Relaxed structures: Y8SiTe3Se3

In Y8SiTe3Se3, one Se atom in 6 was replaced by S or Br. All runs used one cell of 30 atoms, in which the atoms and the lattice relaxed.

Y8SiTe3Se3 (R-3m), relaxed in HSE06:
{"group": "R-3m", "cell": {"a": 8.276, "c": 20.924}, "sites": [["Se", "9e", 0, 0.5, 0], ["Si", "3a", 0, 0, 0], ["Te", "9d", 0, 0.5, 0.5], ["Y", "6c", 0, 0, 0.2612], ["Y", "18h", 0.0069, 0.5034, 0.7401]]}

Y8SiTe3Se3 (R-3m), relaxed in HISS:
{"group": "R-3m", "cell": {"a": 8.277, "c": 20.916}, "sites": [["Se", "9e", 0, 0.5, 0], ["Si", "3a", 0, 0, 0], ["Te", "9d", 0, 0.5, 0.5], ["Y", "6c", 0, 0, 0.261], ["Y", "18h", 0.0075, 0.5037, 0.74]]}

S substituting for Se in Y8SiTe3Se3 (R-3m), 1 in 6, relaxed in r2SCAN:
{"group": "C2/m", "cell": {"a": 14.366, "b": 8.263, "c": 14.769, "beta": 108.87}, "sites": [["S", "2c", 0, 0, 0.5], ["Se", "2b", 0, 0.5, 0], ["Se", "4e", 0.25, 0.25, 0], ["Se", "4f", 0.25, 0.25, 0.5], ["Si", "2a", 0, 0, 0], ["Si", "2d", 0, 0.5, 0.5], ["Te", "4i", 0.2492, 0.5, 0.746], ["Te", "8j", 0.0006, 0.2505, 0.25], ["Y", "4i", 0.1244, 0, 0.3954], ["Y", "4i", 0.1265, 0, 0.8893], ["Y", "4i", 0.1266, 0.5, 0.3902], ["Y", "4i", 0.1312, 0.5, 0.8907], ["Y", "8j", 0.1151, 0.2468, 0.6079], ["Y", "8j", 0.1193, 0.2445, 0.1109]]}

S substituting for Se in Y8SiTe3Se3 (R-3m), 1 in 6, relaxed in PBEsol:
{"group": "C2/m", "cell": {"a": 14.16, "b": 8.148, "c": 14.587, "beta": 108.84}, "sites": [["S", "2c", 0, 0, 0.5], ["Se", "2b", 0, 0.5, 0], ["Se", "4e", 0.25, 0.25, 0], ["Se", "4f", 0.25, 0.25, 0.5], ["Si", "2a", 0, 0, 0], ["Si", "2d", 0, 0.5, 0.5], ["Te", "4i", 0.2492, 0.5, 0.7457], ["Te", "8j", 0.0006, 0.2505, 0.25], ["Y", "4i", 0.1245, 0, 0.3948], ["Y", "4i", 0.1272, 0, 0.8886], ["Y", "4i", 0.1274, 0.5, 0.3894], ["Y", "4i", 0.131, 0.5, 0.8903], ["Y", "8j", 0.1158, 0.2454, 0.6086], ["Y", "8j", 0.12, 0.246, 0.1116]]}

S substituting for Se in Y8SiTe3Se3 (R-3m), 1 in 6, relaxed in HSE06:
{"group": "C2/m", "cell": {"a": 14.307, "b": 8.229, "c": 14.725, "beta": 108.86}, "sites": [["S", "2c", 0, 0, 0.5], ["Se", "2b", 0, 0.5, 0], ["Se", "4e", 0.25, 0.25, 0], ["Se", "4f", 0.25, 0.25, 0.5], ["Si", "2a", 0, 0, 0], ["Si", "2d", 0, 0.5, 0.5], ["Te", "4i", 0.2492, 0.5, 0.7459], ["Te", "8j", 0.0006, 0.2506, 0.2499], ["Y", "4i", 0.1243, 0, 0.3954], ["Y", "4i", 0.1265, 0, 0.8892], ["Y", "4i", 0.1266, 0.5, 0.3902], ["Y", "4i", 0.1312, 0.5, 0.8907], ["Y", "8j", 0.115, 0.2467, 0.608], ["Y", "8j", 0.1194, 0.2445, 0.111]]}

S substituting for Se in Y8SiTe3Se3 (R-3m), 1 in 6, relaxed in HISS:
{"group": "C2/m", "cell": {"a": 14.308, "b": 8.232, "c": 14.719, "beta": 108.87}, "sites": [["S", "2c", 0, 0, 0.5], ["Se", "2b", 0, 0.5, 0], ["Se", "4e", 0.25, 0.25, 0], ["Se", "4f", 0.25, 0.25, 0.5], ["Si", "2a", 0, 0, 0], ["Si", "2d", 0, 0.5, 0.5], ["Te", "4i", 0.2493, 0.5, 0.746], ["Te", "8j", 0.0006, 0.2505, 0.25], ["Y", "4i", 0.1246, 0, 0.3952], ["Y", "4i", 0.1263, 0, 0.8893], ["Y", "4i", 0.1265, 0.5, 0.3902], ["Y", "4i", 0.1312, 0.5, 0.8905], ["Y", "8j", 0.115, 0.2473, 0.6079], ["Y", "8j", 0.1191, 0.2441, 0.1109]]}

Br substituting for Se in Y8SiTe3Se3 (R-3m), 1 in 6, relaxed in r2SCAN:
{"group": "C2/m", "cell": {"a": 14.427, "b": 8.326, "c": 14.769, "beta": 108.94}, "sites": [["Br", "2c", 0, 0, 0.5], ["Se", "2b", 0, 0.5, 0], ["Se", "4e", 0.25, 0.25, 0], ["Se", "4f", 0.25, 0.25, 0.5], ["Si", "2a", 0, 0, 0], ["Si", "2d", 0, 0.5, 0.5], ["Te", "4i", 0.2499, 0.5, 0.7542], ["Te", "8j", 0.0004, 0.2478, 0.7483], ["Y", "4i", 0.1265, 0, 0.8899], ["Y", "4i", 0.1271, 0.5, 0.3903], ["Y", "4i", 0.1287, 0.5, 0.892], ["Y", "4i", 0.1395, 0, 0.3884], ["Y", "8j", 0.1171, 0.2456, 0.11], ["Y", "8j", 0.1224, 0.2643, 0.6115]]}

Br substituting for Se in Y8SiTe3Se3 (R-3m), 1 in 6, relaxed in PBEsol:
{"group": "C2/m", "cell": {"a": 14.226, "b": 8.2, "c": 14.584, "beta": 108.86}, "sites": [["Br", "2c", 0, 0, 0.5], ["Se", "2b", 0, 0.5, 0], ["Se", "4e", 0.25, 0.25, 0], ["Se", "4f", 0.25, 0.25, 0.5], ["Si", "2a", 0, 0, 0], ["Si", "2d", 0, 0.5, 0.5], ["Te", "4i", 0.2499, 0.5, 0.7532], ["Te", "8j", 0.0004, 0.2482, 0.7486], ["Y", "4i", 0.1273, 0, 0.8893], ["Y", "4i", 0.1276, 0.5, 0.3893], ["Y", "4i", 0.1289, 0.5, 0.8915], ["Y", "4i", 0.1375, 0, 0.3887], ["Y", "8j", 0.118, 0.2469, 0.1107], ["Y", "8j", 0.1223, 0.261, 0.6118]]}

Br substituting for Se in Y8SiTe3Se3 (R-3m), 1 in 6, relaxed in HSE06:
{"group": "C2/m", "cell": {"a": 14.376, "b": 8.29, "c": 14.722, "beta": 108.9}, "sites": [["Br", "2c", 0, 0, 0.5], ["Se", "2b", 0, 0.5, 0], ["Se", "4e", 0.25, 0.25, 0], ["Se", "4f", 0.25, 0.25, 0.5], ["Si", "2a", 0, 0, 0], ["Si", "2d", 0, 0.5, 0.5], ["Te", "4i", 0.2498, 0.5, 0.7541], ["Te", "8j", 0.0005, 0.2477, 0.7482], ["Y", "4i", 0.1265, 0, 0.8899], ["Y", "4i", 0.127, 0.5, 0.3902], ["Y", "4i", 0.1286, 0.5, 0.892], ["Y", "4i", 0.1394, 0, 0.3885], ["Y", "8j", 0.1171, 0.2455, 0.1101], ["Y", "8j", 0.1223, 0.264, 0.6113]]}

Br substituting for Se in Y8SiTe3Se3 (R-3m), 1 in 6, relaxed in HISS:
{"group": "C2/m", "cell": {"a": 14.375, "b": 8.29, "c": 14.717, "beta": 108.91}, "sites": [["Br", "2c", 0, 0, 0.5], ["Se", "2b", 0, 0.5, 0], ["Se", "4e", 0.25, 0.25, 0], ["Se", "4f", 0.25, 0.25, 0.5], ["Si", "2a", 0, 0, 0], ["Si", "2d", 0, 0.5, 0.5], ["Te", "4i", 0.2498, 0.5, 0.7541], ["Te", "8j", 0.0004, 0.2478, 0.7482], ["Y", "4i", 0.1262, 0, 0.8899], ["Y", "4i", 0.1268, 0.5, 0.3904], ["Y", "4i", 0.1286, 0.5, 0.8916], ["Y", "4i", 0.1392, 0, 0.3884], ["Y", "8j", 0.1169, 0.2451, 0.1099], ["Y", "8j", 0.122, 0.2644, 0.6112]]}
